Relaxed structures: WGeSi

A uniaxial stress strained WGeSi along [100]. Positive strain is tensile. Indices refer to the conventional cell of the ordered crystal (Cmcm). On the tetragonal axes of the simpler crystal in which Si and Ge aren't told apart, [100] is of the type <110>. The atoms and the rest of the lattice relaxed, so that the only stress is the imposed one.

WGeSi (Cmcm), relaxed in SCAN (GPAW):
{"group": "Cmcm", "cell": {"a": 4.607, "b": 7.955, "c": 4.6}, "sites": [["Ge", "4c", 0, 0.4138, 0.25], ["Si", "4c", 0, 0.0873, 0.25], ["W", "4c", 0, 0.2453, 0.75]]}

WGeSi (Cmcm), -1.6% uniaxial strain along [100], relaxed in LDA (VASP):
{"group": "Cmcm", "cell": {"a": 4.514, "b": 7.991, "c": 4.591}, "sites": [["Ge", "4c", 0, 0.415, 0.75], ["Si", "4c", 0, 0.0863, 0.75], ["W", "4c", 0, 0.2456, 0.25]]}

WGeSi (Cmcm), -1.6% uniaxial strain along [100], relaxed in SCAN (GPAW):
{"group": "Cmcm", "cell": {"a": 4.533, "b": 7.979, "c": 4.609}, "sites": [["Ge", "4c", 0, 0.4141, 0.75], ["Si", "4c", 0, 0.0876, 0.75], ["W", "4c", 0, 0.2456, 0.25]]}

WGeSi (Cmcm), -0.8% uniaxial strain along [100], relaxed in LDA (VASP):
{"group": "Cmcm", "cell": {"a": 4.551, "b": 7.977, "c": 4.587}, "sites": [["Ge", "4c", 0, 0.4148, 0.25], ["Si", "4c", 0, 0.0862, 0.25], ["W", "4c", 0, 0.2455, 0.75]]}

WGeSi (Cmcm), -0.8% uniaxial strain along [100], relaxed in SCAN (GPAW):
{"group": "Cmcm", "cell": {"a": 4.57, "b": 7.967, "c": 4.604}, "sites": [["Ge", "4c", 0, 0.4139, 0.75], ["Si", "4c", 0, 0.0874, 0.75], ["W", "4c", 0, 0.2455, 0.25]]}

WGeSi (Cmcm), +0.8% uniaxial strain along [100], relaxed in LDA (VASP):
{"group": "Cmcm", "cell": {"a": 4.624, "b": 7.953, "c": 4.58}, "sites": [["Ge", "4c", 0, 0.4144, 0.25], ["Si", "4c", 0, 0.0861, 0.25], ["W", "4c", 0, 0.2454, 0.75]]}

WGeSi (Cmcm), +0.8% uniaxial strain along [100], relaxed in SCAN (GPAW):
{"group": "Cmcm", "cell": {"a": 4.644, "b": 7.945, "c": 4.595}, "sites": [["Ge", "4c", 0, 0.4137, 0.25], ["Si", "4c", 0, 0.0872, 0.25], ["W", "4c", 0, 0.2452, 0.75]]}

WGeSi (Cmcm), +1.6% uniaxial strain along [100], relaxed in LDA (VASP):
{"group": "Cmcm", "cell": {"a": 4.661, "b": 7.943, "c": 4.576}, "sites": [["Ge", "4c", 0, 0.4142, 0.25], ["Si", "4c", 0, 0.086, 0.25], ["W", "4c", 0, 0.2453, 0.75]]}

WGeSi (Cmcm), +1.6% uniaxial strain along [100], relaxed in SCAN (GPAW):
{"group": "Cmcm", "cell": {"a": 4.681, "b": 7.935, "c": 4.591}, "sites": [["Ge", "4c", 0, 0.4135, 0.25], ["Si", "4c", 0, 0.087, 0.25], ["W", "4c", 0, 0.2451, 0.75]]}

WGeSi (Cmcm), +1.6% uniaxial strain along [100], other dimensions held, relaxed in LDA (VASP):
{"group": "Cmcm", "cell": {"a": 4.661, "b": 7.965, "c": 4.583}, "sites": [["Ge", "4c", 0, 0.4142, 0.25], ["Si", "4c", 0, 0.0861, 0.25], ["W", "4c", 0, 0.2452, 0.75]]}

WGeSi (Cmcm), +1.6% uniaxial strain along [100], other dimensions held, relaxed in SCAN (GPAW):
{"group": "Cmcm", "cell": {"a": 4.681, "b": 7.956, "c": 4.6}, "sites": [["Ge", "4c", 0, 0.4135, 0.25], ["Si", "4c", 0, 0.0872, 0.25], ["W", "4c", 0, 0.245, 0.75]]}
